Crystal record: CSiO4 (P-6m2)

CSiO4 was modelled from GeSiO4 (P-6m2; itself made from SiO2 by substitution) by replacing Ge by C.

Structure relaxed by LDA in a DFT program. Also run on that structure: the hybrid HSE06. Relaxed separately: the machine-learned potential SevenNet-0+D3(BJ) and r2SCAN+D3(BJ).

Computing times, on virtual CPUs of a shared Intel Xeon (Granite Rapids) server
Method | k-points | One run
LDA | 6×6×3 | 21 s on 1 CPU
r2SCAN+D3(BJ) | 6×6×3 | 17 s on 1 CPU
HSE06 | 3×3×2 | 30 s on 1 CPU
SevenNet-0+D3(BJ) | n/a | under 1 s on 1 CPU
One run is the wall time to compute the 12-atom cell from scratch, at fixed geometry with those k-points, plus any analysis of its bands, orbitals and charges, which differs between methods.

A machine-learned potential finds that this structure, once disturbed, distorts and gains at least 185 meV per atom. The formation energy's elemental references include diamond-cubic C.

Property | Method and value
Band gap (eV) | LDA gives 5.39, HSE06 gives 7.39, r2SCAN+D3(BJ) gives 6.15
Formation energy (eV/atom) | LDA gives −1.963, SevenNet-0+D3(BJ) gives −1.722, r2SCAN+D3(BJ) gives −1.753
Volume per atom (Å³) | LDA gives 13.09, SevenNet-0+D3(BJ) gives 13.58, r2SCAN+D3(BJ) gives 13.21
Harmonic-mean electron mass (m_e) | LDA gives 0.703, r2SCAN+D3(BJ) gives 0.686
Highest TO phonon at Γ (cm⁻¹) | LDA gives 1363, SevenNet-0+D3(BJ) gives 1272

In LDA the gap is nearly direct; the valence edge is mainly O p.

At 0 K, LDA finds it unstable, with imaginary vibration at the zone centre (down to 284i cm⁻¹).

Hexagonal, P-6m2 (No. 187), with a = 4.805 Å, c = 7.854 Å
O 6n (0.5134, 0.0267, 0.269), 1f (2/3, 1/3, 1/2), 1c (1/3, 2/3, 0)
Si 2h (1/3, 2/3, 0.203)
C 2i (2/3, 1/3, 0.327)

Si has 4 O at 1.59 Å; C has 4 O at 1.35 to 1.36 Å.